Relaxed structures: RbKSb2S4

In RbKSb2S4, every K atom was replaced by Na, Ag or Tl. Each began in the structure of RbKSb2S4, and the atoms and the lattice relaxed within its symmetry.

RbKSb2S4 (C2), relaxed in r2SCAN (our DFT code):
{"group": "C2", "cell": {"a": 8.992, "b": 9.52, "c": 6.902, "beta": 121.27}, "sites": [["K", "2b", 0, 0.7133, 0.5], ["Rb", "2a", 0, 0.0042, 0], ["S", "4c", 0.1984, 0.4296, 0.4669], ["S", "4c", 0.2001, 0.288, 0.9701], ["Sb", "2a", 0, 0.4461, 0], ["Sb", "2b", 0, 0.2715, 0.5]]}

RbKSb2S4 (C2), relaxed in SG4 (VASP):
{"group": "C2", "cell": {"a": 8.881, "b": 9.528, "c": 6.826, "beta": 120.85}, "sites": [["K", "2b", 0, 0.7107, 0.5], ["Rb", "2a", 0, 0.007, 0], ["S", "4c", 0.2005, 0.4298, 0.4651], ["S", "4c", 0.2017, 0.2878, 0.9674], ["Sb", "2a", 0, 0.4458, 0], ["Sb", "2b", 0, 0.2716, 0.5]]}

RbKSb2S4 (C2), relaxed in r2SCANh+SOC (our DFT code):
{"group": "C2", "cell": {"a": 8.98, "b": 9.533, "c": 6.881, "beta": 121.23}, "sites": [["K", "2b", 0, 0.7131, 0.5], ["Rb", "2a", 0, 0.0045, 0], ["S", "4c", 0.1977, 0.429, 0.4668], ["S", "4c", 0.1994, 0.2887, 0.97], ["Sb", "2a", 0, 0.4461, 0], ["Sb", "2b", 0, 0.2715, 0.5]]}

RbNaSb2S4 (C2), relaxed in PBEsol (our DFT code):
{"group": "C2", "cell": {"a": 8.714, "b": 8.9, "c": 6.857, "beta": 122.4}, "sites": [["Na", "2b", 0, 0.7183, 0.5], ["Rb", "2a", 0, 0.9985, 0], ["S", "4c", 0.2044, 0.4372, 0.4694], ["S", "4c", 0.2094, 0.2806, 0.9799], ["Sb", "2a", 0, 0.4537, 0], ["Sb", "2b", 0, 0.2643, 0.5]]}

RbNaSb2S4 (C2), relaxed in SG4 (VASP):
{"group": "C2", "cell": {"a": 8.724, "b": 8.998, "c": 6.823, "beta": 122.11}, "sites": [["Na", "2b", 0, 0.7157, 0.5], ["Rb", "2a", 0, 0.001, 0], ["S", "4c", 0.2036, 0.4355, 0.4687], ["S", "4c", 0.2085, 0.2824, 0.9784], ["Sb", "2a", 0, 0.453, 0], ["Sb", "2b", 0, 0.2649, 0.5]]}

RbNaSb2S4 (C2), relaxed in HSE06 (our DFT code):
{"group": "C2", "cell": {"a": 8.789, "b": 9.363, "c": 6.889, "beta": 122.57}, "sites": [["Na", "2b", 0, 0.7223, 0.5], ["Rb", "2a", 0, 0.0029, 0], ["S", "4c", 0.201, 0.4315, 0.4695], ["S", "4c", 0.2077, 0.2836, 0.9813], ["Sb", "2a", 0, 0.4454, 0], ["Sb", "2b", 0, 0.2696, 0.5]]}

RbNaSb2S4 (C2), relaxed in r2SCANh+SOC (our DFT code):
{"group": "C2", "cell": {"a": 8.865, "b": 9.098, "c": 6.891, "beta": 122.77}, "sites": [["Na", "2b", 0, 0.7165, 0.5], ["Rb", "2a", 0, 0.9992, 0], ["S", "4c", 0.1993, 0.4343, 0.4705], ["S", "4c", 0.207, 0.2841, 0.9837], ["Sb", "2a", 0, 0.4512, 0], ["Sb", "2b", 0, 0.2666, 0.5]]}

RbAgSb2S4 (C2), unstable to distortion according to a learned potential, relaxed in PBEsol (our DFT code):
{"group": "C2", "cell": {"a": 8.189, "b": 10.148, "c": 6.75, "beta": 123.11}, "sites": [["Ag", "2b", 0, 0.8203, 0.5], ["Rb", "2a", 0, 0.0178, 0], ["S", "4c", 0.215, 0.404, 0.4772], ["S", "4c", 0.2288, 0.276, 0.9892], ["Sb", "2a", 0, 0.4262, 0], ["Sb", "2b", 0, 0.2459, 0.5]]}

RbAgSb2S4 (C2), unstable to distortion according to a learned potential, relaxed in SG4 (VASP):
{"group": "C2", "cell": {"a": 8.176, "b": 10.524, "c": 6.72, "beta": 123.12}, "sites": [["Ag", "2b", 0, 0.8223, 0.5], ["Rb", "2a", 0, 0.0209, 0], ["S", "4c", 0.2146, 0.4013, 0.4786], ["S", "4c", 0.2287, 0.2773, 0.9893], ["Sb", "2a", 0, 0.4215, 0], ["Sb", "2b", 0, 0.2485, 0.5]]}

RbAgSb2S4 (C2), unstable to distortion according to a learned potential, relaxed in HSE06 (our DFT code):
{"group": "C2", "cell": {"a": 8.256, "b": 10.726, "c": 6.799, "beta": 121.96}, "sites": [["Ag", "2b", 0, 0.8188, 0.5], ["Rb", "2a", 0, 0.0166, 0], ["S", "4c", 0.2115, 0.4027, 0.4729], ["S", "4c", 0.2189, 0.2777, 0.9775], ["Sb", "2a", 0, 0.4185, 0], ["Sb", "2b", 0, 0.2556, 0.5]]}

RbAgSb2S4 (C2), unstable to distortion according to a learned potential, relaxed in r2SCANh+SOC (our DFT code):
{"group": "C2", "cell": {"a": 8.242, "b": 10.387, "c": 6.785, "beta": 122.33}, "sites": [["Ag", "2b", 0, 0.8166, 0.5], ["Rb", "2a", 0, 0.0166, 0], ["S", "4c", 0.212, 0.4038, 0.4745], ["S", "4c", 0.2222, 0.2773, 0.9826], ["Sb", "2a", 0, 0.4235, 0], ["Sb", "2b", 0, 0.2512, 0.5]]}

RbTlSb2S4 (C2), relaxed in PBEsol (our DFT code):
{"group": "C2", "cell": {"a": 9.118, "b": 8.778, "c": 6.884, "beta": 121.78}, "sites": [["Rb", "2a", 0, 0.9861, 0], ["S", "4c", 0.1965, 0.4371, 0.4664], ["S", "4c", 0.1967, 0.2812, 0.9699], ["Sb", "2a", 0, 0.4554, 0], ["Sb", "2b", 0, 0.2643, 0.5], ["Tl", "2b", 0, 0.7278, 0.5]]}

RbTlSb2S4 (C2), relaxed in SG4 (VASP):
{"group": "C2", "cell": {"a": 9.057, "b": 9.002, "c": 6.838, "beta": 121.41}, "sites": [["Rb", "2a", 0, 0.9941, 0], ["S", "4c", 0.1978, 0.2846, 0.969], ["S", "4c", 0.1978, 0.4332, 0.4654], ["Sb", "2a", 0, 0.4538, 0], ["Sb", "2b", 0, 0.266, 0.5], ["Tl", "2b", 0, 0.7208, 0.5]]}

RbTlSb2S4 (C2), relaxed in HSE06 (our DFT code) (doubtful: it relaxed to a cell whose proportions differ from the given one's by over 8%):
{"group": "C2", "cell": {"a": 8.999, "b": 9.718, "c": 6.898, "beta": 121.25}, "sites": [["Rb", "2a", 0, 0.0038, 0], ["S", "4c", 0.1971, 0.4278, 0.4652], ["S", "4c", 0.1976, 0.2877, 0.9678], ["Sb", "2a", 0, 0.4425, 0], ["Sb", "2b", 0, 0.2742, 0.5], ["Tl", "2b", 0, 0.7191, 0.5]]}

RbTlSb2S4 (C2), relaxed in r2SCANh+SOC (our DFT code):
{"group": "C2", "cell": {"a": 9.308, "b": 8.972, "c": 6.896, "beta": 121.42}, "sites": [["Rb", "2a", 0, 0.985, 0], ["S", "4c", 0.1901, 0.4349, 0.4663], ["S", "4c", 0.1912, 0.2851, 0.9692], ["Sb", "2a", 0, 0.4538, 0], ["Sb", "2b", 0, 0.2664, 0.5], ["Tl", "2b", 0, 0.7249, 0.5]]}

RbAgSb2S4 (C2), held on the lattice of RbKSb2S4, relaxed in r2SCAN (our DFT code) (doubtful: a control may not isolate what it is meant to, or may not be quite as described):
{"group": "C2", "cell": {"a": 8.992, "b": 9.525, "c": 6.902, "beta": 121.26}, "sites": [["Ag", "2b", 0, 0.6544, 0.5], ["Rb", "2a", 0, 0, 0], ["S", "4c", 0.1893, 0.4524, 0.469], ["S", "4c", 0.2011, 0.2886, 0.9803], ["Sb", "2a", 0, 0.4519, 0], ["Sb", "2b", 0, 0.282, 0.5]]}

RbAgSb2S4 (C2), held on the lattice of RbKSb2S4, relaxed in PBEsol (our DFT code) (doubtful: a control may not isolate what it is meant to, or may not be quite as described):
{"group": "C2", "cell": {"a": 8.872, "b": 9.341, "c": 6.858, "beta": 121.19}, "sites": [["Ag", "2b", 0, 0.6513, 0.5], ["Rb", "2a", 0, 0.9983, 0], ["S", "4c", 0.192, 0.4571, 0.4685], ["S", "4c", 0.2028, 0.2855, 0.9789], ["Sb", "2a", 0, 0.4537, 0], ["Sb", "2b", 0, 0.2817, 0.5]]}

RbAgSb2S4 (C2), held on the lattice of RbKSb2S4, relaxed in SG4 (VASP) (doubtful: a control may not isolate what it is meant to, or may not be quite as described):
{"group": "C2", "cell": {"a": 8.882, "b": 9.527, "c": 6.825, "beta": 120.85}, "sites": [["Ag", "2b", 0, 0.6368, 0.5], ["Rb", "2a", 0, 0.0051, 0], ["S", "4c", 0.1944, 0.4536, 0.4681], ["S", "4c", 0.2004, 0.2912, 0.9737], ["Sb", "2a", 0, 0.4549, 0], ["Sb", "2b", 0, 0.284, 0.5]]}

RbAgSb2S4 (C2), held on the lattice of RbKSb2S4, relaxed in HSE06 (our DFT code) (doubtful: a control may not isolate what it is meant to, or may not be quite as described):
{"group": "C2", "cell": {"a": 8.979, "b": 9.745, "c": 6.895, "beta": 121.16}, "sites": [["Ag", "2b", 0, 0.6457, 0.5], ["Rb", "2a", 0, 0.0031, 0], ["S", "4c", 0.1889, 0.4516, 0.468], ["S", "4c", 0.1979, 0.2913, 0.9745], ["Sb", "2a", 0, 0.4493, 0], ["Sb", "2b", 0, 0.2863, 0.5]]}

RbAgSb2S4 (C2), held on the lattice of RbKSb2S4, relaxed in r2SCANh+SOC (our DFT code) (doubtful: a control may not isolate what it is meant to, or may not be quite as described):
{"group": "C2", "cell": {"a": 8.981, "b": 9.531, "c": 6.881, "beta": 121.23}, "sites": [["Ag", "2b", 0, 0.6541, 0.5], ["Rb", "2a", 0, 0.0005, 0], ["S", "4c", 0.1889, 0.4514, 0.469], ["S", "4c", 0.2003, 0.2895, 0.9798], ["Sb", "2a", 0, 0.4519, 0], ["Sb", "2b", 0, 0.282, 0.5]]}
